Relaxed structures from a DFT study of β-Ga2O3 (C2/m) with W on 2.5% of the Ga sites (9.5×10²⁰ cm⁻³); periodic array of neutral dopants, site beside 6 O, at the undoped r2SCAN lattice

They can include metastable forms, forms that only their symmetry keeps from distorting, and reference structures, such as a clean host or a free molecule. Many lattices were held, and may come from another functional.

A doped cell at another concentration (23 Ga, 36 O and 1 W atoms, net moment 2.9 μB), relaxed in r2SCAN on the undoped crystal's lattice:
60
Lattice="4.7396 4.5596 5.6432 -4.7396 4.5596 -5.6432 -7.5168 4.5596 5.6385" pbc="T T T"
Ga -4.037 4.555 -3.98
O -3.581 4.554 -2.204
Ga -6.835 7.599 -1.671
O -5.828 6.086 -1.385
Ga -3.92 6.083 -1.056
O -2.036 3.039 -0.356
O -2.037 6.083 -0.351
O -8.158 7.599 -0.352
O -4.08 4.567 0.338
O -4.089 7.6 0.342
O -10.238 9.104 0.342
Ga -2.206 1.519 1.037
Ga -2.207 4.56 1.038
Ga -8.322 6.122 1.038
Ga -2.209 7.599 1.043
Ga -8.322 9.077 1.039
O -0.309 1.51 1.385
O -0.31 4.57 1.384
O -6.404 6.082 1.387
O -0.308 7.6 1.383
O -6.404 9.117 1.385
Ga 0.665 3.041 1.667
Ga -5.37 4.584 1.676
Ga 0.702 6.085 1.663
Ga -5.402 7.599 1.669
O -2.576 3.039 2.199
O -2.586 6.078 2.199
O -8.703 7.599 2.209
O -2.585 9.12 2.199
O -8.728 10.532 2.233
O 1.189 3.041 3.426
O -4.929 4.558 3.45
O 1.159 6.086 3.439
O -4.923 7.599 3.445
O -4.928 10.64 3.45
Ga -2.09 6.067 3.964
Ga -8.222 7.598 3.976
Ga -2.089 9.132 3.964
Ga -8.223 10.627 3.989
O -7.235 12.158 4.237
O -1.089 4.553 4.257
O -7.222 6.084 4.268
O -1.12 7.599 4.288
O -7.223 9.114 4.266
Ga 0.819 4.559 4.588
Ga -5.329 6.064 4.579
Ga 0.805 7.6 4.596
Ga -5.33 9.134 4.582
Ga -5.327 12.159 4.594
O 2.702 4.557 5.293
O -3.431 5.994 5.271
O -3.429 9.205 5.271
O 0.66 6.072 5.981
O -5.56 7.6 5.954
O -5.499 10.653 5.985
W -3.587 7.599 6.663
O -1.573 7.598 7.081
Ga -0.629 6.054 7.32
O -3.987 9.226 7.876
Ga -3.483 9.131 9.633

A doped cell (39 Ga, 60 O and 1 W atoms, net moment 2.9 μB), relaxed in r2SCAN on the undoped crystal's lattice:
100
Lattice="4.7396 7.5993 5.6432 -4.7396 7.5993 -5.6432 -2.7772 0 11.2817" pbc="T T T"
Ga -4.039 7.597 -3.976
O -3.574 7.594 -2.201
Ga -3.924 9.122 -1.05
Ga -3.934 6.079 -1.04
O -2.036 3.033 -0.356
O -2.037 6.079 -0.353
O -2.036 9.126 -0.356
O -2.037 12.161 -0.351
O -4.082 7.609 0.346
Ga -2.203 4.556 1.039
Ga -2.203 7.603 1.039
Ga -2.208 10.64 1.044
O -0.303 1.515 1.384
O -0.304 4.548 1.377
O -0.304 7.611 1.377
O -0.303 10.644 1.384
O -0.302 13.679 1.38
Ga 0.704 3.031 1.662
Ga 0.67 6.079 1.662
Ga -5.368 7.628 1.692
Ga 0.704 9.127 1.662
Ga 0.701 12.162 1.667
O -2.579 3.039 2.201
O -2.572 6.079 2.199
O -2.579 9.12 2.201
O -2.575 12.161 2.201
O 1.174 3.037 3.435
O 1.185 6.079 3.424
O 1.174 9.122 3.435
O 1.166 12.165 3.442
O -4.919 7.61 3.465
Ga -2.092 3.045 3.972
Ga -2.098 6.079 3.974
Ga -2.092 9.114 3.972
Ga -2.09 12.147 3.967
O -1.092 1.527 4.262
O -1.093 4.563 4.257
O -1.093 7.595 4.257
O -1.092 10.632 4.262
O -1.119 13.679 4.296
Ga 0.817 4.56 4.587
Ga -5.314 6.079 4.599
Ga 0.817 7.599 4.587
Ga -5.312 9.121 4.607
Ga 0.816 10.636 4.593
O -3.415 3.056 5.294
O -3.42 6.079 5.293
O 2.702 7.598 5.292
O -3.415 9.103 5.294
O -3.441 12.072 5.262
O 0.648 3.046 5.988
O 0.649 6.079 5.984
O -5.487 7.592 5.997
O 0.648 9.113 5.988
O 0.658 12.149 5.989
Ga -3.59 4.576 6.686
Ga 2.532 6.079 6.685
Ga -3.59 7.583 6.686
Ga 2.531 9.118 6.687
Ga -3.585 10.583 6.683
O -1.67 1.517 7.02
O -1.679 4.565 7.019
O -1.679 7.594 7.019
O -1.67 10.642 7.02
O -1.573 13.679 7.099
Ga -0.683 3.044 7.295
Ga -0.673 6.079 7.302
Ga -0.683 9.115 7.295
Ga -0.629 12.13 7.335
O -3.963 3.069 7.846
O -3.966 6.079 7.846
O 2.165 7.597 7.844
O -3.963 9.09 7.846
O -3.969 12.05 7.877
O -0.214 3.028 9.068
O -0.197 6.079 9.077
O -0.214 9.131 9.068
O -0.179 12.148 9.108
Ga -3.486 3.035 9.616
Ga -3.491 6.079 9.616
Ga 2.65 7.611 9.61
Ga -3.486 9.124 9.616
Ga -3.473 12.144 9.639
O -2.474 1.529 9.921
O -2.495 4.558 9.893
O -2.495 7.601 9.893
O -2.474 10.629 9.921
O -2.486 13.679 9.891
Ga -0.599 4.54 10.207
Ga -0.599 7.619 10.207
Ga -0.572 10.637 10.25
O 1.298 7.686 10.905
O -0.75 3.027 11.631
O -0.82 6.079 11.587
O -0.75 9.132 11.631
O -0.747 12.166 11.64
W 1.152 6.079 12.301
Ga 1.155 9.175 12.326
O 0.77 7.708 13.521
Ga 1.267 7.614 15.282
